Computed properties of TaSi3C3Sn (R3m)

This crystal was built from GeSi3C3Sn (R3m; itself made from SiC by substitution) by replacing Ge by Ta.

VASP relaxed the cell in rev-vdW-DF2, with PBE PAW potentials (C, Si, Sn_d, Ta_pv), a 520 eV cutoff, Gaussian smearing of 0.1 eV.

Computing times, on virtual CPUs of a shared server
Method | k-points | One run
rev-vdW-DF2 (VASP) | 14×14×14 | 2.1 min on 8 CPUs
One run is the wall time to compute the 8-atom cell from scratch, at fixed geometry with those k-points, plus any analysis of its bands, orbitals and charges, which differs between methods.

A machine-learned potential finds that this structure, once disturbed, distorts and gains at least 123 meV per atom. The density of states is a broadened average over interpolated bands, and can be 20% or more from the value at the Fermi level itself. The formation energy's elemental references include diamond-cubic C.

The crystal is trigonal, R3m (No. 160, hexagonal axes), with a = 3.092 Å, c = 38.761 Å. Its sites are C 3a (0, 0, 0.9999), 3a (0, 0, 0.7308), 3a (0, 0, 0.2680); Si 3a (0, 0, 0.0483), 3a (0, 0, 0.5839), 3a (0, 0, 0.3164); Ta 3a (0, 0, 0.5151); Sn 3a (0, 0, 0.7877).

In rev-vdW-DF2 it is unstable against its elements.

Property | rev-vdW-DF2
Formation energy (eV/atom) | 0.085
Volume per atom (Å³) | 13.37
Density of states at E_F (states/eV per atom) | 0.42

It has no band gap in rev-vdW-DF2, and the states at the Fermi level are mainly Ta d.